Relaxed structures: TaVGe

In TaVGe, a fraction x of the Ta atoms was replaced by W. Every composition used one cell of 12 atoms with 4 of these sites, and the atoms and the lattice relaxed.

TaVGe (P4/nmm), relaxed in optB88-vdW (VASP):
{"group": "P4/nmm", "origin": 2, "cell": {"a": 3.61, "c": 7.136}, "sites": [["Ge", "2c", 0.25, 0.25, 0.2582], ["Ta", "2c", 0.25, 0.25, 0.6366], ["V", "2a", 0.25, 0.75, 0]]}

TaVGe (P4/nmm), relaxed in r2SCAN+D3(BJ) (our DFT code):
{"group": "P4/nmm", "origin": 2, "cell": {"a": 3.568, "c": 7.038}, "sites": [["Ge", "2c", 0.25, 0.25, 0.2577], ["Ta", "2c", 0.25, 0.25, 0.6367], ["V", "2a", 0.25, 0.75, 0]]}

TaVGe (P4/nmm), relaxed in TM (VASP):
{"group": "P4/nmm", "origin": 2, "cell": {"a": 3.584, "c": 7.042}, "sites": [["Ge", "2c", 0.25, 0.25, 0.2582], ["Ta", "2c", 0.25, 0.25, 0.6377], ["V", "2a", 0.25, 0.75, 0]]}

TaVGe (P4/nmm), relaxed in mBEEF (VASP):
{"group": "P4/nmm", "origin": 2, "cell": {"a": 3.551, "c": 7.059}, "sites": [["Ge", "2c", 0.25, 0.25, 0.2575], ["Ta", "2c", 0.25, 0.25, 0.635], ["V", "2a", 0.25, 0.75, 0]]}

TaVGe (P4/nmm), relaxed in HSE06 (our DFT code):
{"group": "P4/nmm", "origin": 2, "cell": {"a": 3.579, "c": 7.065}, "sites": [["Ge", "2c", 0.25, 0.25, 0.2553], ["Ta", "2c", 0.25, 0.25, 0.6352], ["V", "2a", 0.25, 0.75, 0]]}

Ta3WV4Ge4 (I4mm), relaxed in PBEsol (our DFT code):
{"group": "I4mm", "cell": {"a": 5.032, "c": 13.969}, "sites": [["Ge", "2a", 0, 0, 0.1182], ["Ge", "2a", 0, 0, 0.6218], ["Ge", "4b", 0, 0.5, 0.3797], ["Ta", "2a", 0, 0, 0.4323], ["Ta", "4b", 0, 0.5, 0.0698], ["V", "8c", 0.2482, 0.2482, 0.2501], ["W", "2a", 0, 0, 0.9282]]}

TaWV2Ge2 (P4mm), relaxed in PBEsol (our DFT code):
{"group": "P4mm", "cell": {"a": 3.554, "c": 6.926}, "sites": [["Ge", "1a", 0, 0, 0.2607], ["Ge", "1b", 0.5, 0.5, 0.7383], ["Ta", "1a", 0, 0, 0.6413], ["V", "2c", 0, 0.5, 0.0005], ["W", "1b", 0.5, 0.5, 0.3588]]}

TaWV2Ge2 (P4mm), relaxed in optB88-vdW (VASP):
{"group": "P4mm", "cell": {"a": 3.597, "c": 7.026}, "sites": [["Ge", "1a", 0, 0, 0.261], ["Ge", "1b", 0.5, 0.5, 0.7378], ["Ta", "1a", 0, 0, 0.6408], ["V", "2c", 0, 0.5, 0.0004], ["W", "1b", 0.5, 0.5, 0.3596]]}

TaWV2Ge2 (P4mm), relaxed in r2SCAN+D3(BJ) (our DFT code):
{"group": "P4mm", "cell": {"a": 3.553, "c": 6.933}, "sites": [["Ge", "1a", 0, 0, 0.2602], ["Ge", "1b", 0.5, 0.5, 0.7386], ["Ta", "1a", 0, 0, 0.6401], ["V", "2c", 0, 0.5, 0.0002], ["W", "1b", 0.5, 0.5, 0.3607]]}

TaWV2Ge2 (P4mm), relaxed in mBEEF (VASP):
{"group": "P4mm", "cell": {"a": 3.537, "c": 6.94}, "sites": [["Ge", "1a", 0, 0, 0.2603], ["Ge", "1b", 0.5, 0.5, 0.7383], ["Ta", "1a", 0, 0, 0.6392], ["V", "2c", 0, 0.5, 0.0004], ["W", "1b", 0.5, 0.5, 0.3615]]}

TaWV2Ge2 (P4mm), relaxed in HSE06 (our DFT code):
{"group": "P4mm", "cell": {"a": 3.559, "c": 6.965}, "sites": [["Ge", "1a", 0, 0, 0.2581], ["Ge", "1b", 0.5, 0.5, 0.7409], ["Ta", "1a", 0, 0, 0.6369], ["V", "2c", 0, 0.5, 0], ["W", "1b", 0.5, 0.5, 0.3641]]}

TaW3V4Ge4 (I4mm), unstable to distortion according to a learned potential, relaxed in PBEsol (our DFT code):
{"group": "I4mm", "cell": {"a": 5.035, "c": 13.672}, "sites": [["Ge", "2a", 0, 0, 0.3844], ["Ge", "2a", 0, 0, 0.8793], ["Ge", "4b", 0, 0.5, 0.1179], ["Ta", "2a", 0, 0, 0.07], ["V", "8c", 0.2475, 0.2475, 0.2501], ["W", "2a", 0, 0, 0.5766], ["W", "4b", 0, 0.5, 0.4266]]}

WVGe (P4/nmm), relaxed in r2SCAN (our DFT code):
{"group": "P4/nmm", "origin": 2, "cell": {"a": 3.576, "c": 6.801}, "sites": [["Ge", "2c", 0.25, 0.25, 0.2665], ["V", "2a", 0.25, 0.75, 0], ["W", "2c", 0.25, 0.25, 0.6497]]}

WVGe (P4/nmm), relaxed in PBEsol (our DFT code):
{"group": "P4/nmm", "origin": 2, "cell": {"a": 3.561, "c": 6.767}, "sites": [["Ge", "2c", 0.25, 0.25, 0.267], ["V", "2a", 0.25, 0.75, 0], ["W", "2c", 0.25, 0.25, 0.6514]]}

WVGe (P4/nmm), relaxed in optB88-vdW (VASP):
{"group": "P4/nmm", "origin": 2, "cell": {"a": 3.609, "c": 6.847}, "sites": [["Ge", "2c", 0.25, 0.25, 0.2686], ["V", "2a", 0.25, 0.75, 0], ["W", "2c", 0.25, 0.25, 0.6532]]}

WVGe (P4/nmm), relaxed in r2SCAN+D3(BJ) (our DFT code):
{"group": "P4/nmm", "origin": 2, "cell": {"a": 3.556, "c": 6.777}, "sites": [["Ge", "2c", 0.25, 0.25, 0.2661], ["V", "2a", 0.25, 0.75, 0], ["W", "2c", 0.25, 0.25, 0.649]]}

WVGe (P4/nmm), relaxed in mBEEF (VASP):
{"group": "P4/nmm", "origin": 2, "cell": {"a": 3.532, "c": 6.807}, "sites": [["Ge", "2c", 0.25, 0.25, 0.2676], ["V", "2a", 0.25, 0.75, 0], ["W", "2c", 0.25, 0.25, 0.6481]]}
